Trigonal CdHgAsCl from first principles

The starting structure is that of HgTe (F-43m), with half of the Hg replaced by Cd and Te replaced by equal parts of As and Cl in one ordered arrangement.

How was it computed?
PBE: plane-wave DFT (VASP), gave the structure
PET-MAD-S 1.6: machine-learned potential, relaxed for itself

Computing times, on virtual CPUs of a shared server
Method | k-points | One run
PBE (VASP) | 9×9×9 | 2.1 min on 1 CPU
PET-MAD-S 1.6 | n/a | under 1 s on 1 CPU
One run is the wall time to compute the 4-atom cell from scratch, at fixed geometry with those k-points, plus any analysis of its bands, orbitals and charges, which differs between methods.

A machine-learned potential finds that this structure, once disturbed, distorts and gains at least 27 meV per atom.

Where are the atoms?
data_CdHgAsCl
_symmetry_space_group_name_H-M 'R3m'
_symmetry_Int_Tables_number 160
_cell_length_a 4.547
_cell_length_b 4.547
_cell_length_c 21.25
_cell_angle_alpha 90
_cell_angle_beta 90
_cell_angle_gamma 120
loop_
_atom_site_label
_atom_site_fract_x
_atom_site_fract_y
_atom_site_fract_z
Cl1 0 0 0.8836
As1 0 0 0.3653
Cd1 0 0 0.0166
Hg1 0 0 0.4845

Cd has 3 As at 2.65 and 1 Cl at 2.83 Å; Hg has 1 As at 2.53 and 3 Cl at 2.97 Å.

What is known of its stability?
At 0 K, PET-MAD-S 1.6 finds a vibration that is very soft or unstable.

What does the calculation predict?
Formation energy (eV/atom): PBE gives −0.275, PET-MAD-S 1.6 gives −0.366
Volume per atom (Å³): PBE gives 31.70, PET-MAD-S 1.6 gives 30.07

It has no band gap in PBE.